Crystal record: Ba3Sr3S2Se4 (Cm)

This crystal was built from Ba3SSe2 (P-3m1) by replacing 50% of the Ba by Sr in an ordered pattern.

The geometry is from HSE06 (our DFT code, 420 eV cutoff) under symmetry constraints. Values from r2SCAN (our DFT code) follow a separate relaxation.

Computing times, on virtual CPUs of a shared AMD EPYC server
Method | k-points | One run
HSE06 (our DFT code) | 6×6×6 | 92 s on 16 CPUs
r2SCAN (our DFT code) | 6×6×6 | 2.8 min on 2 CPUs
mBJ (VASP) | 6×6×6 | not given
MGGAC (VASP) | 6×6×6 | not given
Hartree-Fock (VASP) | 3×3×3 | not given
One run is the wall time to compute the 12-atom cell from scratch, at fixed geometry with those k-points, plus any analysis of its bands, orbitals and charges, which differs between methods.

The formation energy's elemental references include the S8 molecule.

{"space_group": "Cm (No. 8)", "abc_angstrom": [23.453, 4.51, 7.827], "angles": [90, 109.49, 90], "sites": [["S", "2a", 0.249, 0, 0.246], ["S", "2a", 0.7509, 0, 0.754], ["Se", "2a", 0.4159, 0, 0.7515], ["Se", "2a", 0.9141, 0, 0.2447], ["Se", "2a", 0.5886, 0, 0.2722], ["Se", "2a", 0.0816, 0, 0.7315], ["Ba", "2a", 0.002, 0, 0.0049], ["Sr", "2a", 0.4986, 0, 0.496], ["Sr", "2a", 0.1711, 0, 0.5078], ["Ba", "2a", 0.6688, 0, 0.9989], ["Ba", "2a", 0.8293, 0, 0.496], ["Sr", "2a", 0.3301, 0, 0.9965]]}

Property | Method and value
Band gap (eV) | HSE06 gives 2.96, r2SCAN gives 2.50
Formation energy (eV/atom) | HSE06 gives −2.270, r2SCAN gives −2.386
Volume per atom (Å³) | HSE06 gives 32.51, r2SCAN gives 32.66

In HSE06 the gap is indirect. Hartree-Fock typically makes a semiconductor's gap 5.9 eV too wide. Hartree-Fock in the program VASP disagrees on the band gap, giving 8.82 eV.

At 0 K, PBEsol in our DFT code finds no imaginary vibration at the zone centre. Its HSE06 energy of mixing from Ba3SSe2 and Sr3SSe2 in the P-3m1 structure is +20 meV/atom.